Relaxed structures: Ni5Ga6

One point defect at a time was put into Ni5Ga6: Ni vacancy (site 2 of 3); O interstitial. The perfect cell has 33 atoms. Its lattice was held, and the atoms relaxed.

Ni5Ga6 (C2/m), relaxed in r2SCAN:
{"group": "C2/m", "cell": {"a": 7.07, "b": 11.907, "c": 3.999, "beta": 124.45}, "sites": [["Ga", "4i", 0.2313, 0.5, 0.2314], ["Ga", "8j", 0.241, 0.3396, 0.7409], ["Ni", "2a", 0, 0, 0], ["Ni", "4g", 0, 0.326, 0], ["Ni", "4h", 0, 0.1661, 0.5]]}

Ni5Ga6 (started in C2/m), relaxed in PBEsol (doubtful: it relaxed to a cell whose proportions differ from the given one's by over 8%):
{"group": "Immm", "cell": {"a": 3.993, "b": 5.815, "c": 11.882}, "sites": [["Ga", "4h", 0, 0.2309, 0.5], ["Ga", "8l", 0, 0.2595, 0.1599], ["Ni", "2a", 0, 0, 0], ["Ni", "4i", 0, 0, 0.3254], ["Ni", "4j", 0, 0.5, 0.3339]]}

Ni5Ga6 (started in C2/m), relaxed in r2SCAN+rVV10:
{"group": "Immm", "cell": {"a": 3.985, "b": 5.811, "c": 11.864}, "sites": [["Ga", "4h", 0, 0.2309, 0.5], ["Ga", "8l", 0, 0.2594, 0.1601], ["Ni", "2a", 0, 0, 0], ["Ni", "4i", 0, 0, 0.3256], ["Ni", "4j", 0, 0.5, 0.334]]}

A neutral Ni vacancy (site 2 of 3) in Ni5Ga6 (C2/m), 33-atom cell, relaxed in r2SCAN:
32
Lattice="-1.9995 -2.9151 -5.9534 1.9995 2.9151 -5.9534 7.998 -5.8302 0" pbc="T T T"
Ga 3.993 -1.515 -9.999
Ga 4.014 -4.387 -9.913
Ni 2.015 -2.962 -9.829
Ni 5.998 -2.915 -9.834
Ni 7.965 -5.801 -8.017
Ga 5.951 -7.191 -7.87
Ga 5.94 -4.445 -7.871
Ni 0 -2.915 -7.907
Ni 3.997 -2.896 -7.923
Ni 8 -2.934 -7.923
Ga 1.985 -1.398 -7.878
Ga 2.014 1.398 -7.878
Ni 5.993 -8.722 -5.974
Ga 3.995 -7.145 -5.991
Ga 4.003 -4.516 -5.991
Ga 8.003 -4.476 -5.953
Ni 2.005 -2.939 -5.974
Ga 3.994 -1.354 -5.953
Ga 0.005 -1.339 -5.952
Ga 3.994 1.339 -5.952
Ni 5.998 -2.915 -5.938
Ga 6.004 -7.23 -4.046
Ga 5.984 -4.358 -3.96
Ni 0 -2.915 -3.993
Ni 3.971 -2.909 -4.007
Ni 8.026 -2.921 -4.007
Ga 1.979 -1.402 -4.039
Ga 2.02 1.402 -4.039
Ni 7.983 -5.783 -3.875
Ni 2.032 -2.945 -2.063
Ga 4.058 -4.3 -1.917
Ga 4.046 -1.554 -1.917

A neutral Ni vacancy (site 2 of 3) in Ni5Ga6 (C2/m), 33-atom cell, relaxed in PBEsol (doubtful: it relaxed to a cell whose proportions differ from the given one's by over 8%):
32
Lattice="-1.9965 -2.9073 -5.9411 1.9965 2.9073 -5.9411 7.9859 -5.8147 0" pbc="T T T"
Ga 3.987 -1.517 -9.987
Ga 4.008 -4.379 -9.889
Ni 2.014 -2.956 -9.801
Ni 5.989 -2.907 -9.805
Ni 7.953 -5.784 -8.01
Ni 0 -2.907 -7.89
Ni 3.993 -2.88 -7.905
Ni 7.986 -2.934 -7.905
Ga 1.981 -1.391 -7.857
Ga 2.012 1.391 -7.857
Ga 5.935 -7.165 -7.848
Ga 5.923 -4.441 -7.849
Ni 5.983 -8.7 -5.963
Ga 3.986 -7.123 -5.979
Ga 3.999 -4.507 -5.979
Ni 2.003 -2.93 -5.963
Ga 7.986 -4.468 -5.941
Ni 5.989 -2.907 -5.927
Ga 0.004 -1.333 -5.942
Ga 3.992 -1.346 -5.941
Ga 3.989 1.333 -5.942
Ga 5.995 -7.205 -4.046
Ni 0 -2.907 -3.987
Ni 3.961 -2.901 -4.002
Ni 8.018 -2.913 -4.002
Ga 1.976 -1.394 -4.037
Ga 2.017 1.394 -4.037
Ni 7.969 -5.766 -3.86
Ga 5.974 -4.343 -3.947
Ni 2.029 -2.938 -2.069
Ga 4.059 -4.281 -1.908
Ga 4.048 -1.558 -1.907

A neutral Ni vacancy (site 2 of 3) in Ni5Ga6 (C2/m), 33-atom cell, relaxed in r2SCAN+rVV10:
32
Lattice="-1.9923 -2.9054 -5.9321 1.9923 2.9054 -5.9321 7.9691 -5.8108 0" pbc="T T T"
Ga 3.979 -1.513 -9.968
Ga 3.999 -4.373 -9.876
Ni 2.008 -2.952 -9.789
Ni 5.977 -2.905 -9.793
Ni 7.937 -5.781 -7.993
Ni 0 -2.905 -7.879
Ni 3.984 -2.882 -7.893
Ni 7.97 -2.929 -7.893
Ga 5.926 -7.163 -7.84
Ga 5.914 -4.436 -7.839
Ga 1.977 -1.391 -7.847
Ga 2.007 1.391 -7.847
Ni 5.971 -8.693 -5.954
Ga 3.98 -7.118 -5.97
Ga 3.989 -4.504 -5.97
Ni 1.998 -2.928 -5.954
Ga 7.973 -4.464 -5.931
Ni 5.977 -2.905 -5.917
Ga 0.005 -1.332 -5.932
Ga 3.981 -1.346 -5.931
Ga 3.98 1.332 -5.932
Ga 5.982 -7.203 -4.036
Ni 0 -2.905 -3.981
Ni 3.956 -2.9 -3.994
Ni 7.998 -2.91 -3.994
Ga 1.972 -1.395 -4.028
Ga 2.012 1.395 -4.028
Ni 7.953 -5.764 -3.857
Ga 5.962 -4.344 -3.944
Ni 2.024 -2.935 -2.061
Ga 4.047 -4.28 -1.907
Ga 4.036 -1.553 -1.908

A neutral O interstitial in Ni5Ga6 (C2/m), 33-atom cell, relaxed in r2SCAN:
{"group": "C2/m", "cell": {"a": 7.07, "b": 11.907, "c": 9.897, "beta": 91.64}, "sites": [["Ga", "4i", 0.0263, 0.5, 0.2451], ["Ga", "4i", 0.1546, 0, 0.4255], ["Ga", "4i", 0.17, 0, 0.9066], ["Ga", "8j", 0.0006, 0.1609, 0.7444], ["Ga", "8j", 0.1561, 0.3425, 0.9231], ["Ga", "8j", 0.1772, 0.338, 0.4168], ["Ni", "2d", 0, 0.5, 0.5], ["Ni", "4g", 0, 0.1656, 0], ["Ni", "4h", 0, 0.1752, 0.5], ["Ni", "4i", 0.1671, 0, 0.1756], ["Ni", "8j", 0.1539, 0.3382, 0.6715], ["Ni", "8j", 0.176, 0.3217, 0.1726], ["O", "2b", 0, 0.5, 0]]}

A neutral O interstitial in Ni5Ga6 (C2/m), 33-atom cell, relaxed in PBEsol (doubtful: it relaxed to a cell whose proportions differ from the given one's by over 8%):
{"group": "C2/m", "cell": {"a": 7.054, "b": 11.882, "c": 9.878, "beta": 91.58}, "sites": [["Ga", "4i", 0.0253, 0.5, 0.2452], ["Ga", "4i", 0.1544, 0, 0.4255], ["Ga", "4i", 0.1712, 0, 0.907], ["Ga", "8j", 0.0017, 0.1603, 0.7443], ["Ga", "8j", 0.1565, 0.3422, 0.9228], ["Ga", "8j", 0.1771, 0.3385, 0.4165], ["Ni", "2d", 0, 0.5, 0.5], ["Ni", "4g", 0, 0.1654, 0], ["Ni", "4h", 0, 0.1757, 0.5], ["Ni", "4i", 0.1673, 0, 0.1753], ["Ni", "8j", 0.1551, 0.3379, 0.6711], ["Ni", "8j", 0.1748, 0.3214, 0.1723], ["O", "2b", 0, 0.5, 0]]}

A neutral O interstitial in Ni5Ga6 (C2/m), 33-atom cell, relaxed in r2SCAN+rVV10:
{"group": "C2/m", "cell": {"a": 7.046, "b": 11.864, "c": 9.863, "beta": 91.66}, "sites": [["Ga", "4i", 0.0261, 0.5, 0.2452], ["Ga", "4i", 0.1543, 0, 0.4255], ["Ga", "4i", 0.1705, 0, 0.9066], ["Ga", "8j", 0.0012, 0.1606, 0.7444], ["Ga", "8j", 0.1562, 0.3425, 0.923], ["Ga", "8j", 0.1772, 0.3382, 0.4166], ["Ni", "2d", 0, 0.5, 0.5], ["Ni", "4g", 0, 0.1655, 0], ["Ni", "4h", 0, 0.1755, 0.5], ["Ni", "4i", 0.1671, 0, 0.1752], ["Ni", "8j", 0.1547, 0.3382, 0.6712], ["Ni", "8j", 0.1754, 0.3214, 0.1724], ["O", "2b", 0, 0.5, 0]]}
